Relaxed structures: MnCo2NiAl4

In MnCo2NiAl4, every Co atom was replaced by Ru, Rh or Ir. Each began in the structure of MnCo2NiAl4, and the atoms and the lattice relaxed within its symmetry.

MnCo2NiAl4 (Cmmm), spin-polarized, relaxed in PBEsol (GPAW):
{"group": "Cmmm", "cell": {"a": 5.663, "b": 11.435, "c": 5.775}, "sites": [["Al", "16r", 0.2463, 0.1253, 0.2474], ["Co", "2a", 0, 0, 0], ["Co", "2d", 0, 0, 0.5], ["Co", "4i", 0, 0.2519, 0], ["Mn", "4j", 0, 0.2523, 0.5], ["Ni", "2b", 0, 0.5, 0], ["Ni", "2c", 0, 0.5, 0.5]]}

MnIr2NiAl4 (Cmmm), held on the lattice of MnCo2NiAl4, spin-polarized, relaxed in PBEsol (GPAW):
{"group": "Cmmm", "cell": {"a": 5.663, "b": 11.437, "c": 5.774}, "sites": [["Al", "16r", 0.2426, 0.3737, 0.2587], ["Ir", "2a", 0, 0, 0], ["Ir", "2d", 0, 0, 0.5], ["Ir", "4i", 0, 0.2497, 0], ["Mn", "4j", 0, 0.2498, 0.5], ["Ni", "2b", 0, 0.5, 0], ["Ni", "2c", 0, 0.5, 0.5]]}
